Relaxed structures: Li2HgBr4

One point defect at a time was put into Li2HgBr4: Li vacancy; Br vacancy. The perfect cell has 28 atoms. Its lattice was held, and the atoms relaxed.

Li2HgBr4 (P-42m), relaxed in optB88-vdW (SIESTA):
{"group": "P-42m", "cell": {"a": 5.885, "c": 5.812}, "sites": [["Br", "4n", 0.2262, 0.2262, 0.7483], ["Hg", "1b", 0.5, 0.5, 0.5], ["Li", "2e", 0, 0.5, 0]]}

A neutral Li vacancy in Li2HgBr4 (P-42m), 28-atom cell, spin-polarized, relaxed in r2SCAN (our DFT code):
{"group": "I222", "cell": {"a": 11.617, "b": 11.859, "c": 11.859}, "sites": [["Br", "8k", 0.1076, 0.1194, 0.8802], ["Br", "8k", 0.1223, 0.3688, 0.1192], ["Br", "8k", 0.1228, 0.3702, 0.6207], ["Br", "8k", 0.1258, 0.1328, 0.3842], ["Hg", "8k", 0.246, 0.0039, 0.7512], ["Li", "2b", 0, 0.5, 0.5], ["Li", "2c", 0, 0, 0.5], ["Li", "2d", 0, 0.5, 0], ["Li", "8k", 0.0012, 0.2491, 0.2514]]}

A neutral Li vacancy in Li2HgBr4 (P-42m), 28-atom cell, spin-polarized, relaxed in PBEsol (our DFT code):
{"group": "I222", "cell": {"a": 11.449, "b": 11.759, "c": 11.759}, "sites": [["Br", "8k", 0.1031, 0.1138, 0.8793], ["Br", "8k", 0.1229, 0.3672, 0.1185], ["Br", "8k", 0.1243, 0.3693, 0.6198], ["Br", "8k", 0.128, 0.135, 0.3875], ["Hg", "8k", 0.2464, 0.0028, 0.7491], ["Li", "2b", 0, 0.5, 0.5], ["Li", "2c", 0, 0, 0.5], ["Li", "2d", 0, 0.5, 0], ["Li", "8k", 0.0013, 0.248, 0.2526]]}

A neutral Li vacancy in Li2HgBr4 (P-42m), 28-atom cell, spin-polarized, relaxed in optB88-vdW (SIESTA):
{"group": "I222", "cell": {"a": 11.624, "b": 11.771, "c": 11.771}, "sites": [["Br", "8k", 0.1066, 0.1195, 0.8883], ["Br", "8k", 0.126, 0.3623, 0.1138], ["Br", "8k", 0.1274, 0.3647, 0.6147], ["Br", "8k", 0.1302, 0.1388, 0.3894], ["Hg", "8k", 0.246, 0.0044, 0.7511], ["Li", "2b", 0, 0.5, 0.5], ["Li", "2c", 0, 0, 0.5], ["Li", "2d", 0, 0.5, 0], ["Li", "8k", 0.0003, 0.2481, 0.7488]]}

A neutral Br vacancy in Li2HgBr4 (P-42m), 28-atom cell, spin-polarized, relaxed in r2SCAN (our DFT code):
27
Lattice="-5.9296 5.9296 -5.8083 5.9296 5.9296 5.8083 5.9296 5.9296 -5.8083" pbc="T T T"
Br 1.364 10.495 -10.196
Br 1.382 7.454 -7.182
Br 4.406 10.477 -7.182
Li 0.01 9.01 -5.726
Li 2.849 11.849 -5.726
Br -1.382 7.315 -4.418
Br 4.545 13.242 -4.418
Br 1.357 4.462 -4.273
Br 1.347 10.512 -4.295
Br 7.397 10.502 -4.273
Hg 3.176 8.683 -3.139
Hg -2.907 8.795 -2.905
Hg 3.065 14.766 -2.905
Br 1.415 1.456 -1.36
Br 4.499 4.555 -1.408
Br 1.419 7.293 -1.371
Br 7.305 7.36 -1.408
Br 4.566 10.44 -1.371
Br 10.403 10.444 -1.36
Li 0.317 3.358 -0.261
Li 8.501 11.542 -0.261
Li 2.967 5.988 0.033
Li 0.056 8.87 -0.044
Li 5.871 8.892 0.033
Li 2.989 11.803 -0.044
Br 4.548 7.311 1.507
Hg 2.945 8.914 2.82

A neutral Br vacancy in Li2HgBr4 (P-42m), 28-atom cell, spin-polarized, relaxed in PBEsol (our DFT code):
27
Lattice="-5.8797 5.8797 -5.7247 5.8797 5.8797 5.7247 5.8797 5.8797 -5.7247" pbc="T T T"
Br 1.373 10.387 -10.065
Br 1.349 7.369 -7.109
Br 4.39 10.41 -7.109
Li -0.001 8.932 -5.679
Li 2.828 11.76 -5.679
Br -1.323 7.252 -4.33
Br 1.257 10.503 -4.276
Br 4.508 13.083 -4.33
Br 1.313 4.412 -4.198
Br 7.348 10.447 -4.198
Hg -2.867 8.741 -2.87
Hg 2.991 8.768 -2.934
Hg 3.019 14.626 -2.87
Br 4.477 4.525 -1.437
Br 7.234 7.283 -1.437
Br 1.404 1.413 -1.328
Br 1.344 7.147 -1.341
Br 4.612 10.415 -1.341
Br 10.347 10.355 -1.328
Li 0.364 3.364 -0.291
Li 8.395 11.395 -0.291
Li 2.978 5.929 0.028
Li 0.04 8.757 -0.008
Li 5.831 8.781 0.028
Li 3.002 11.719 -0.008
Br 4.547 7.212 1.506
Hg 2.942 8.818 2.786

A neutral Br vacancy in Li2HgBr4 (P-42m), 28-atom cell, spin-polarized, relaxed in optB88-vdW (SIESTA):
27
Lattice="-5.8853 5.8853 -5.812 5.8853 5.8853 5.812 5.8853 5.8853 -5.812" pbc="T T T"
Br 1.362 10.409 -10.14
Br 1.356 7.288 -7.182
Br 4.483 10.415 -7.182
Li -0.01 8.972 -5.802
Li 2.799 11.781 -5.802
Li 2.758 5.825 -5.676
Li 5.946 9.012 -5.676
Br -1.359 7.275 -4.402
Br 4.495 13.129 -4.402
Br 1.212 4.474 -4.251
Br 1.365 10.406 -4.265
Br 7.296 10.559 -4.251
Hg 3.31 8.46 -3.353
Hg -2.857 8.877 -2.858
Hg 2.894 14.628 -2.858
Br 4.52 4.607 -1.579
Br 1.415 7.234 -1.552
Br 7.164 7.25 -1.579
Br 4.537 10.356 -1.552
Br 1.248 1.393 -1.278
Br 10.378 10.522 -1.278
Li 2.948 5.94 -0.058
Li 0.098 8.798 -0.061
Li 5.831 8.822 -0.058
Li 2.972 11.673 -0.061
Br 4.618 7.153 1.484
Hg 3.002 8.768 2.87
